Relaxed structures: La2YLuO6

In La2YLuO6, every Lu atom was replaced by Al or Sc. Each began in the structure of La2YLuO6, and the atoms and the lattice relaxed within its symmetry.

La2YAlO6 (P3m1), unstable to distortion according to a learned potential, relaxed in PBEsol (VASP):
{"group": "P3m1", "cell": {"a": 3.718, "c": 11.313}, "sites": [["Al", "1b", "1/3", "2/3", 0.3776], ["La", "1a", 0, 0, 0.1392], ["La", "1b", "1/3", "2/3", 0.86], ["O", "1a", 0, 0, 0.3609], ["O", "1a", 0, 0, 0.8038], ["O", "1b", "1/3", "2/3", 0.2166], ["O", "1b", "1/3", "2/3", 0.6511], ["O", "1c", "2/3", "1/3", 0.0156], ["O", "1c", "2/3", "1/3", 0.4864], ["Y", "1a", 0, 0, 0.589]]}

La2YScO6 (P3m1), unstable to distortion according to a learned potential, relaxed in PBEsol (VASP):
{"group": "P3m1", "cell": {"a": 3.747, "c": 11.494}, "sites": [["La", "1a", 0, 0, 0.1358], ["La", "1b", "1/3", "2/3", 0.864], ["O", "1a", 0, 0, 0.35], ["O", "1a", 0, 0, 0.8053], ["O", "1b", "1/3", "2/3", 0.2043], ["O", "1b", "1/3", "2/3", 0.656], ["O", "1c", "2/3", "1/3", 0.0084], ["O", "1c", "2/3", "1/3", 0.4932], ["Sc", "1b", "1/3", "2/3", 0.3813], ["Y", "1a", 0, 0, 0.6017]]}
